Cubic MnCoNiMg from first principles

MnCoNiMg was built from MnCoNiAl (F-43m) by replacing Al by Mg.

r2SCAN: meta-GGA DFT (our DFT code), gave the structure
HSE06: hybrid DFT (our DFT code), relaxed for itself
PBEsol: plane-wave DFT (our DFT code), relaxed for itself
LDA+SOC: plane-wave DFT (VASP), at the r2SCAN geometry

Computing times, on virtual CPUs of a shared Intel Xeon server
Method | k-points | One run
r2SCAN (our DFT code) | 12×12×12 | 90 s on 1 CPU
r2SCAN (VASP) | 12×12×12 | not given
PBEsol (our DFT code) | 12×12×12 | 63 s on 1 CPU
LDA+SOC (VASP) | 12×12×12 | not given
MS-PBEl (VASP) | 12×12×12 | not given
r2SCAN+rVV10 (our DFT code) | 12×12×12 | 1.8 min on 1 CPU
HISS (our DFT code) | 10×10×10 | 46 s on 12 CPUs
HSE06 (our DFT code) | 10×10×10 | 38 s on 12 CPUs
PBEsol+DMFT (w2dynamics) | 18×18×18 | not given
One run is the wall time to compute the 4-atom cell from scratch, at fixed geometry with those k-points, plus any analysis of its bands, orbitals and charges, which differs between methods. DMFT's k-points and times are for primitive cells, which can have fewer atoms, and one run covers its bands and all the iterations of its loop.

r2SCAN tends to overstate a metal's moments. The formation energy's elemental references include antiferromagnetic fcc Mn. HSE06 tends to make a metal's bands too wide and its moments too large, so a GGA is often nearer to measurement. The density of states is a broadened average over interpolated bands, and can be 20% or more from the value at the Fermi level itself. Bulk MnCoNiMg was computed with parallel spins. At its relaxed geometry under PBEsol, one antiparallel start ends about 50 meV per magnetic atom higher, and no other order was tried.

The crystal is cubic (F-43m). Its primitive cell in JSON:
{"lattice_angstrom": [[0.0, 2.933, 2.933], [2.933, 0.0, 2.933], [2.933, 2.933, 0.0]], "species": ["Mg", "Mn", "Co", "Ni"], "fractional": [[0.5, 0.5, 0.5], [0.0, 0.0, 0.0], [0.75, 0.75, 0.75], [0.25, 0.25, 0.25]]}

At 0 K, r2SCAN finds no imaginary vibration at the zone centre.

Property | r2SCAN | HSE06 | PBEsol | LDA+SOC
Formation energy (eV/atom) | −0.051 | n/a | 0.051 | n/a
Spin moment per atom (μB) | 1.18 | 1.50 | 1.01 | 1.02
Volume per atom (Å³) | 12.62 | n/a | 12.01 | n/a
Bulk modulus (GPa) | n/a | n/a | 150 | n/a
Density of states at E_F (states/eV per atom) | 0.77 | 0.56 | 0.52 | 0.61
Shear modulus (GPa) | n/a | n/a | 76 | n/a

It has no band gap in r2SCAN. It has none in HISS or HSE06 either. Dynamical mean-field theory (PBEsol+DMFT in w2dynamics; U = 7.3 eV and J = 0.88 eV on Co d; U = 6 eV and J = 0.76 eV on Mn d; U = 8.5 eV and J = 0.93 eV on Ni d) describes the paramagnet at 600 K. Such results depend on U and J. The paramagnet is a bad metal, in which d electrons of Mn scatter too strongly to form quasiparticles, so it has no mass enhancement. It has unscreened d moments of up to 3.4 μB.